Relaxed structures: NiTeSe

One point defect at a time was put into NiTeSe: Se vacancy; Te vacancy; H interstitial. The perfect cell has 27 atoms. Its lattice was held, and the atoms relaxed.

NiTeSe (P3m1), relaxed in r2SCAN+D3(BJ) (VASP):
{"group": "P3m1", "cell": {"a": 3.699, "c": 5.053}, "sites": [["Ni", "1a", 0, 0, 0.9868], ["Se", "1c", "2/3", "1/3", 0.7573], ["Te", "1b", "1/3", "2/3", 0.2559]]}

NiTeSe (P3m1), relaxed in rev-vdW-DF2 (VASP):
{"group": "P3m1", "cell": {"a": 3.731, "c": 5.006}, "sites": [["Ni", "1a", 0, 0, 0.9862], ["Se", "1c", "2/3", "1/3", 0.7532], ["Te", "1b", "1/3", "2/3", 0.2606]]}

A neutral Se vacancy in NiTeSe (P3m1), 27-atom cell, relaxed in r2SCAN+D3(BJ) (VASP):
{"group": "R3m", "cell": {"a": 11.096, "c": 15.158}, "sites": [["Ni", "9b", 0.0938, 0.5469, 0.5552], ["Ni", "9b", 0.1095, 0.219, 0.2259], ["Ni", "9b", 0.1108, 0.5554, 0.2307], ["Se", "3a", 0, 0, 0.3045], ["Se", "3a", 0, 0, 0.6438], ["Se", "18c", 0.0004, 0.3378, 0.635], ["Te", "9b", 0.2039, 0.1019, 0.1264], ["Te", "9b", 0.2157, 0.1079, 0.8116], ["Te", "9b", 0.2208, 0.1104, 0.4737]]}

A neutral Se vacancy in NiTeSe (P3m1), 27-atom cell, relaxed in rev-vdW-DF2 (VASP):
{"group": "R3m", "cell": {"a": 11.193, "c": 15.017}, "sites": [["Ni", "9b", 0.094, 0.547, 0.5553], ["Ni", "9b", 0.1097, 0.2193, 0.2268], ["Ni", "9b", 0.1109, 0.5555, 0.2305], ["Se", "3a", 0, 0, 0.306], ["Se", "3a", 0, 0, 0.6441], ["Se", "18c", 0.0005, 0.3376, 0.6366], ["Te", "9b", 0.204, 0.102, 0.1253], ["Te", "9b", 0.2159, 0.1079, 0.8097], ["Te", "9b", 0.2214, 0.1107, 0.472]]}

A neutral Te vacancy in NiTeSe (P3m1), 27-atom cell, relaxed in r2SCAN+D3(BJ) (VASP):
{"group": "R3m", "cell": {"a": 11.096, "c": 15.158}, "sites": [["Ni", "9b", 0.2192, 0.4383, 0.1214], ["Ni", "9b", 0.2211, 0.1105, 0.1146], ["Ni", "9b", 0.2218, 0.4435, 0.448], ["Se", "9b", 0.1076, 0.2152, 0.1939], ["Se", "9b", 0.1081, 0.2163, 0.5199], ["Se", "9b", 0.1103, 0.5551, 0.5237], ["Te", "3a", 0, 0, 0.0241], ["Te", "3a", 0, 0, 0.6913], ["Te", "18c", 0.0079, 0.3389, 0.0271]]}

A neutral Te vacancy in NiTeSe (P3m1), 27-atom cell, relaxed in rev-vdW-DF2 (VASP):
{"group": "R3m", "cell": {"a": 11.193, "c": 15.017}, "sites": [["Ni", "9b", 0.2194, 0.4388, 0.7881], ["Ni", "9b", 0.2215, 0.1107, 0.7813], ["Ni", "9b", 0.2218, 0.4437, 0.115], ["Se", "9b", 0.1078, 0.2156, 0.8618], ["Se", "9b", 0.1083, 0.2166, 0.1883], ["Se", "9b", 0.11, 0.555, 0.1917], ["Te", "3a", 0, 0, 0.3567], ["Te", "3a", 0, 0, 0.6896], ["Te", "18c", 0.0076, 0.3388, 0.6918]]}

A neutral H interstitial in NiTeSe (P3m1), 27-atom cell, relaxed in r2SCAN+D3(BJ) (VASP):
28
Lattice="0 6.4064 5.0527 -5.5481 3.2032 -5.0527 -5.5481 -3.2032 5.0527" pbc="T T T"
H -5.548 4.139 -3.775
Te -9.287 1.112 -1.257
Te -5.548 1.096 -1.3
Te -1.809 1.112 -1.257
Te -7.417 4.271 -1.267
Te -3.68 4.271 -1.267
Te -5.548 7.433 -1.333
Ni -7.397 6.424 0.039
Ni -3.699 6.424 0.039
Ni -5.548 9.528 0.023
Ni -7.401 0.037 0.062
Ni -3.695 0.037 0.062
Ni -5.548 3.223 0.079
Ni -9.259 3.273 0.081
Ni -1.837 3.273 0.081
Se -7.399 2.16 1.238
Se -3.697 2.16 1.238
Se -5.548 5.359 1.24
Te -5.548 1.15 3.687
Te -7.401 4.326 3.734
Te -3.695 4.326 3.734
Ni -5.548 3.262 5.088
Se -9.259 5.359 6.242
Se -1.837 5.359 6.242
Se -7.406 2.207 6.255
Se -3.69 2.207 6.255
Se -5.548 5.374 6.28
Se -5.548 -0.671 6.477

A neutral H interstitial in NiTeSe (P3m1), 27-atom cell, relaxed in rev-vdW-DF2 (VASP):
28
Lattice="0 6.4624 5.0058 -5.5966 3.2312 -5.0058 -5.5966 -3.2312 5.0058" pbc="T T T"
H -5.597 4.122 -3.681
Te -9.363 1.121 -1.281
Te -5.597 1.111 -1.317
Te -1.83 1.121 -1.281
Te -7.487 4.318 -1.286
Te -3.707 4.318 -1.286
Te -5.597 7.51 -1.32
Ni -5.597 9.624 0.03
Ni -7.463 0.041 0.06
Ni -3.73 0.041 0.06
Ni -9.337 3.297 0.074
Ni -5.597 3.259 0.069
Ni -1.856 3.297 0.074
Ni -7.466 6.483 0.051
Ni -3.727 6.483 0.051
Se -7.46 2.182 1.237
Se -3.733 2.182 1.237
Se -5.597 5.408 1.243
Te -5.597 1.165 3.635
Te -7.466 4.365 3.679
Te -3.728 4.365 3.679
Ni -5.597 3.291 5.049
Se -7.467 2.223 6.225
Se -3.727 2.223 6.225
Se -9.33 5.409 6.214
Se -5.597 5.423 6.24
Se -1.863 5.409 6.214
Se -5.597 -0.696 6.4
